Relaxed structures: Tl2Se

In Tl2Se, every Se atom was replaced by S or Te. Each began in the structure of Tl2Se, and the atoms and the lattice relaxed within its symmetry.

Tl2Se (P-3m1), relaxed in MS2 (GPAW):
{"group": "P-3m1", "cell": {"a": 4.432, "c": 5.384}, "sites": [["Se", "1a", 0, 0, 0], ["Tl", "2d", "1/3", "2/3", 0.2969]]}

Tl2Se (P-3m1), relaxed in rMS-RPBEl (VASP):
{"group": "P-3m1", "cell": {"a": 4.488, "c": 6.272}, "sites": [["Se", "1a", 0, 0, 0], ["Tl", "2d", "1/3", "2/3", 0.2639]]}

Tl2Se (P-3m1), relaxed in HSE06 (VASP):
{"group": "P-3m1", "cell": {"a": 4.444, "c": 6.117}, "sites": [["Se", "1a", 0, 0, 0], ["Tl", "2d", "1/3", "2/3", 0.2706]]}

Tl2Se (P-3m1), relaxed in LDA (SIESTA) (doubtful: it relaxed to a cell whose proportions differ from the given one's by over 8%):
{"group": "P-3m1", "cell": {"a": 4.406, "c": 5.259}, "sites": [["Se", "1a", 0, 0, 0], ["Tl", "2d", "1/3", "2/3", 0.3004]]}

Tl2S (P-3m1), relaxed in r2SCAN (VASP):
{"group": "P-3m1", "cell": {"a": 4.185, "c": 6.296}, "sites": [["S", "1a", 0, 0, 0], ["Tl", "2d", "1/3", "2/3", 0.2638]]}

Tl2S (P-3m1), relaxed in PBEsol (VASP) (doubtful: it relaxed to a cell whose proportions differ from the given one's by over 8%):
{"group": "P-3m1", "cell": {"a": 4.18, "c": 5.78}, "sites": [["S", "1a", 0, 0, 0], ["Tl", "2d", "1/3", "2/3", 0.2777]]}

Tl2S (P-3m1), relaxed in MS2 (GPAW) (doubtful: it relaxed to a cell whose proportions differ from the given one's by over 8%):
{"group": "P-3m1", "cell": {"a": 4.206, "c": 5.691}, "sites": [["S", "1a", 0, 0, 0], ["Tl", "2d", "1/3", "2/3", 0.2833]]}

Tl2S (P-3m1), relaxed in rMS-RPBEl (VASP):
{"group": "P-3m1", "cell": {"a": 4.269, "c": 6.712}, "sites": [["S", "1a", 0, 0, 0], ["Tl", "2d", "1/3", "2/3", 0.2466]]}

Tl2S (P-3m1), relaxed in HSE06 (VASP):
{"group": "P-3m1", "cell": {"a": 4.199, "c": 6.558}, "sites": [["S", "1a", 0, 0, 0], ["Tl", "2d", "1/3", "2/3", 0.253]]}

Tl2S (P-3m1), relaxed in LDA (SIESTA) (doubtful: it relaxed to a cell whose proportions differ from the given one's by over 8%):
{"group": "P-3m1", "cell": {"a": 4.157, "c": 5.534}, "sites": [["S", "1a", 0, 0, 0], ["Tl", "2d", "1/3", "2/3", 0.2868]]}

Tl2Te (P-3m1), relaxed in r2SCAN (VASP):
{"group": "P-3m1", "cell": {"a": 4.831, "c": 5.398}, "sites": [["Te", "1a", 0, 0, 0], ["Tl", "2d", "1/3", "2/3", 0.3083]]}

Tl2Te (P-3m1), relaxed in PBEsol (VASP):
{"group": "P-3m1", "cell": {"a": 4.763, "c": 5.14}, "sites": [["Te", "1a", 0, 0, 0], ["Tl", "2d", "1/3", "2/3", 0.3161]]}

Tl2Te (P-3m1), relaxed in MS2 (GPAW):
{"group": "P-3m1", "cell": {"a": 4.731, "c": 5.111}, "sites": [["Te", "1a", 0, 0, 0], ["Tl", "2d", "1/3", "2/3", 0.3188]]}

Tl2Te (P-3m1), relaxed in rMS-RPBEl (VASP):
{"group": "P-3m1", "cell": {"a": 4.816, "c": 5.764}, "sites": [["Te", "1a", 0, 0, 0], ["Tl", "2d", "1/3", "2/3", 0.2904]]}

Tl2Te (P-3m1), relaxed in HSE06 (VASP):
{"group": "P-3m1", "cell": {"a": 4.814, "c": 5.631}, "sites": [["Te", "1a", 0, 0, 0], ["Tl", "2d", "1/3", "2/3", 0.2968]]}

Tl2Te (P-3m1), relaxed in LDA (SIESTA):
{"group": "P-3m1", "cell": {"a": 4.716, "c": 5.017}, "sites": [["Te", "1a", 0, 0, 0], ["Tl", "2d", "1/3", "2/3", 0.323]]}

Tl2S (P-3m1), held on the lattice of Tl2Se, relaxed in r2SCAN (VASP):
{"group": "P-3m1", "cell": {"a": 4.454, "c": 5.809}, "sites": [["S", "1a", 0, 0, 0], ["Tl", "2d", "1/3", "2/3", 0.2663]]}

Tl2S (P-3m1), held on the lattice of Tl2Se, relaxed in PBEsol (VASP):
{"group": "P-3m1", "cell": {"a": 4.436, "c": 5.431}, "sites": [["S", "1a", 0, 0, 0], ["Tl", "2d", "1/3", "2/3", 0.2752]]}

Tl2S (P-3m1), held on the lattice of Tl2Se, relaxed in MS2 (GPAW):
{"group": "P-3m1", "cell": {"a": 4.431, "c": 5.386}, "sites": [["S", "1a", 0, 0, 0], ["Tl", "2d", "1/3", "2/3", 0.2812]]}

Tl2S (P-3m1), held on the lattice of Tl2Se, relaxed in rMS-RPBEl (VASP):
{"group": "P-3m1", "cell": {"a": 4.486, "c": 6.299}, "sites": [["S", "1a", 0, 0, 0], ["Tl", "2d", "1/3", "2/3", 0.2476]]}

Tl2S (P-3m1), held on the lattice of Tl2Se, relaxed in HSE06 (VASP):
{"group": "P-3m1", "cell": {"a": 4.445, "c": 6.117}, "sites": [["S", "1a", 0, 0, 0], ["Tl", "2d", "1/3", "2/3", 0.2544]]}

Tl2S (P-3m1), held on the lattice of Tl2Se, relaxed in LDA (SIESTA) (doubtful: it relaxed to a cell whose proportions differ from the given one's by over 8%):
{"group": "P-3m1", "cell": {"a": 4.406, "c": 5.26}, "sites": [["S", "1a", 0, 0, 0], ["Tl", "2d", "1/3", "2/3", 0.2822]]}
